Relaxed structures: Ta2NbGe3Si3

Films of Ta2NbGe3Si3 with (001) faces were cut to different thicknesses. Each has the bulk's composition, and bare surfaces. Indices refer to the conventional cell of the ordered crystal (C2). The in-plane lattice was held at the bulk's, and all atoms relaxed.

The (001) surface of Ta2NbGe3Si3 (C2), 6.7 Å film, relaxed in PBEsol (GPAW):
9
Lattice="4.8581 0 0 -2.4226 4.2035 0 0 0 17.489" pbc="T T F"
Ge 3.517 0.863 6.31
Si -1.217 3.56 6.524
Ta 1.088 2.132 6.63
Si 1.19 0.695 8.744
Nb -1.112 2.168 8.744
Ge 1.318 3.568 8.744
Ta -0.04 4.089 10.859
Si 0.04 1.379 10.965
Ge 2.502 2.624 11.179

The (001) surface of Ta2NbGe3Si3 (C2), 13.3 Å film, relaxed in PBEsol (GPAW):
18
Lattice="4.8581 0 0 -2.4226 4.2035 0 0 0 24.1441" pbc="T T F"
Ge 3.593 1.137 6.064
Ta 1.17 2.079 6.618
Si -1.176 3.587 6.558
Si 1.132 0.678 8.741
Ge 1.211 3.592 8.664
Nb 3.634 2.098 8.756
Si -0.021 1.349 10.929
Ge 2.391 2.826 10.948
Ta -0.051 4.183 10.974
Ge 3.628 0.679 13.196
Ta 1.155 2.089 13.17
Si -1.282 3.536 13.215
Si 1.139 0.667 15.403
Nb 3.622 2.119 15.388
Ge 1.277 3.478 15.481
Ta -0.053 4.2 17.526
Si 0.075 1.415 17.586
Ge 2.77 2.566 18.08

The (001) surface of Ta2NbGe3Si3 (C2), 20.0 Å film, relaxed in PBEsol (GPAW):
27
Lattice="4.8581 0 0 -2.4226 4.2035 0 0 0 30.7993" pbc="T T F"
Ge 3.596 1.116 6.081
Si -1.169 3.579 6.549
Ta 1.178 2.084 6.617
Si 1.144 0.679 8.732
Ge 1.224 3.599 8.654
Nb 3.644 2.102 8.762
Si 0.007 1.364 10.916
Ge 2.397 2.841 10.944
Ta -0.041 4.195 10.968
Ge 3.658 0.715 13.148
Ta 1.178 2.095 13.175
Si -1.281 3.542 13.204
Si 1.138 0.683 15.4
Nb 3.626 2.117 15.4
Ge 1.218 3.529 15.4
Ta 2.38 0.01 17.625
Si -0.024 1.36 17.596
Ge 2.429 2.847 17.651
Ta 1.163 2.105 19.831
Ge 3.637 0.691 19.855
Si -1.262 3.566 19.883
Nb 3.622 2.14 22.037
Si 1.138 0.69 22.068
Ge 1.282 3.498 22.145
Ta 2.37 0.015 24.182
Si 0.065 1.438 24.251
Ge 2.745 2.593 24.718
